Trigonal In3B2P2As3 from first principles

This crystal was derived from In3Ga2P2As3 (R3m; itself made from InAs by substitution) by replacing Ga by B.

Method
The geometry is from r2SCAN (VASP, 520 eV cutoff) under symmetry constraints. Values from PBEsol (VASP) and the machine-learned potential MACE-MPA-0 follow a separate relaxation.

Computing times, on virtual CPUs of a shared Intel Xeon server
Method | k-points | One run
r2SCAN (VASP) | 8×8×8 | 2.8 min on 6 CPUs
PBEsol (VASP) | 8×8×8 | 3.1 min on 2 CPUs
rSCAN (VASP) | 8×8×8 | 20 min on 2 CPUs
MACE-MPA-0 | n/a | under 1 s on 1 CPU
One run is the wall time to compute the 10-atom cell from scratch, at fixed geometry with those k-points, plus any analysis of its bands, orbitals and charges, which differs between methods.

The formation energy's elemental references include orthorhombic P.

Properties
Property | r2SCAN | PBEsol | MACE-MPA-0
Formation energy (eV/atom) | 0.022 | 0.142 | 0.137
Volume per atom (Å³) | 21.33 | 21.00 | 21.98
Bulk modulus (GPa) | n/a | n/a | 69

It has no band gap in r2SCAN.

Stability
At 0 K, MACE-MPA-0 finds no imaginary vibration in a supercell of 40 atoms. In r2SCAN it is unstable against its elements.

Structure
data_In3B2P2As3
_symmetry_space_group_name_H-M 'R3m'
_symmetry_Int_Tables_number 160
_cell_length_a 3.892
_cell_length_b 3.892
_cell_length_c 48.778
_cell_angle_alpha 90
_cell_angle_beta 90
_cell_angle_gamma 120
loop_
_atom_site_label
_atom_site_fract_x
_atom_site_fract_y
_atom_site_fract_z
P1 0 0 0.9865
P2 0 0 0.8029
B1 0 0 0.5578
B2 0 0 0.9466
As1 0 0 0.3942
As2 0 0 0.2117
As3 0 0 0.6
In1 0 0 0.3411
In2 0 0 0.7515
In3 0 0 0.1577